Computed properties of Na2Ag2ThS4 (C2/m)

This crystal was derived from K2Li2ThS4 (C2/m) by replacing Li by Ag, then replacing K by Na.

Our DFT code relaxed the cell in r2SCAN, with our DFT code's soft PAW datasets, plane waves to 500 eV, Gaussian smearing of 0.02 eV. That geometry also served for the hybrid HSE06 (our DFT code). A copy was also relaxed with PBEsol (our DFT code) and the machine-learned potential PET-OMat-S.

Computing times, on virtual CPUs of a shared AMD EPYC server
Method | k-points | One run
r2SCAN (our DFT code) | 6×4×6 | 59 s on 1 CPU
PBEsol (our DFT code) | 6×4×6 | 38 s on 1 CPU
r2SCAN+D4 (our DFT code) | 6×4×6 | 40 s on 1 CPU
mTASK (VASP) | 6×4×6 | not given
HSE06 (our DFT code) | 4×2×4 | 66 s on 1 CPU
HSEsol (our DFT code) | 4×2×4 | 71 s on 1 CPU
PET-OMat-S | n/a | under 1 s on 1 CPU
One run is the wall time to compute the 9-atom cell from scratch, at fixed geometry with those k-points, plus any analysis of its bands, orbitals and charges, which differs between methods.

Spin-orbit coupling is left out of the properties listed below, though the crystal holds Th. The formation energy's elemental references include the S8 molecule.

The crystal is monoclinic (C2/m). Its primitive cell in extended XYZ format, in Å:
9
Lattice="0 4.0999 0 -3.1968 0 6.9587 7.5508 -2.0499 -0.5291" pbc="T T T"
Ag 4.768 0 -0.075
Ag -0.414 2.05 6.505
S 2.51 0 1.254
S 1.844 2.05 5.176
S -0.655 2.05 1.808
S 5.009 0 4.622
Na 0.563 0 3.658
Na 3.791 2.05 2.771
Th 0 0 0

Na has 5 S at 2.85 to 3.09 Å; Th has 6 S at 2.81 Å.

At 0 K, r2SCAN finds no imaginary vibration at the zone centre.

Band gap (eV): r2SCAN gives 2.04, HSE06 gives 2.57, PBEsol gives 1.45
Formation energy (eV/atom): r2SCAN gives −1.292, PBEsol gives −1.113, PET-OMat-S gives −1.102
Volume per atom (Å³): r2SCAN gives 23.17, PBEsol gives 22.14, PET-OMat-S gives 23.59
Mean static permittivity: r2SCAN gives 16.1
Bulk modulus (GPa): PBEsol gives 37, PET-OMat-S gives 30
Harmonic-mean electron mass (m_e): r2SCAN gives 0.352, PBEsol gives 0.312

In r2SCAN the gap is direct; the valence edge is mainly S p and Ag d. mTASK in the program VASP disagrees on the harmonic-mean electron mass, giving 1.230 m_e.